Relaxed structures: ScFe4Al8

In ScFe4Al8, one Fe atom in 8 was replaced by Ni or Ru. All runs used one cell of 26 atoms, in which the atoms and the lattice relaxed.

ScFe4Al8 (I4/mmm), spin-polarized, relaxed in PBEsol:
{"group": "I4/mmm", "cell": {"a": 8.519, "c": 4.95}, "sites": [["Al", "8i", 0, 0.335, 0], ["Al", "8j", 0, 0.2176, 0.5], ["Fe", "8f", 0.25, 0.25, 0.25], ["Sc", "2a", 0, 0, 0]]}

Ni substituting for Fe in ScFe4Al8 (I4/mmm), 1 in 8, spin-polarized, relaxed in PBEsol:
26
Lattice="-4.2478 4.2574 2.4782 4.2609 4.2614 2.4938 4.2428 4.2411 -7.4152" pbc="T T T"
Al 2.398 4.254 -4.943
Al 4.253 6.111 -4.923
Al 5.64 8.5 -4.901
Fe 2.121 2.121 -3.708
Fe 2.116 6.386 -3.696
Fe 6.373 6.374 -3.648
Al 1.403 4.256 -2.459
Sc 4.252 4.251 -2.461
Al 0.003 6.655 -2.464
Al 4.245 7.116 -2.466
Al 1.864 8.514 -2.449
Al 4.253 9.91 -2.429
Fe 2.128 6.38 -1.222
Sc 0 0 0
Al 0.003 2.849 -0.015
Al 2.392 4.246 0.005
Al 0.011 5.643 0.023
Al 4.253 6.105 0.02
Al 2.853 8.504 0.016
Fe -2.124 2.129 1.239
Ni 2.13 2.131 1.247
Fe -2.117 6.386 1.205
Fe 2.14 6.374 1.253
Al -1.385 4.259 2.458
Al 0.002 6.649 2.48
Al 1.858 8.506 2.5

Ru substituting for Fe in ScFe4Al8 (I4/mmm), 1 in 8, spin-polarized, relaxed in PBEsol:
26
Lattice="-4.2766 4.2718 2.4962 4.268 4.2689 2.4865 4.2793 4.279 -7.4963" pbc="T T T"
Al 2.412 4.278 -4.996
Al 4.255 6.136 -4.978
Al 2.87 8.532 -5.012
Fe 2.129 6.41 -3.751
Fe 2.14 2.139 -3.748
Al 1.414 4.286 -2.513
Sc 4.274 4.274 -2.505
Al 0 6.686 -2.498
Al 4.262 7.135 -2.495
Al 1.856 8.528 -2.485
Al 4.29 9.952 -2.499
Fe 2.151 2.155 -1.322
Fe 2.135 6.41 -1.257
Fe 2.12 10.664 -1.191
Sc 0 0 0
Al -0.019 2.867 -0.015
Al 2.415 4.292 -0.029
Al 0.009 5.685 -0.018
Al 4.271 6.133 -0.016
Al 2.857 8.534 -0.001
Fe -2.138 2.136 1.248
Ru 2.134 2.134 1.243
Fe 2.142 6.41 1.237
Al 1.401 4.288 2.499
Al 0.016 6.683 2.464
Al 1.859 8.542 2.483
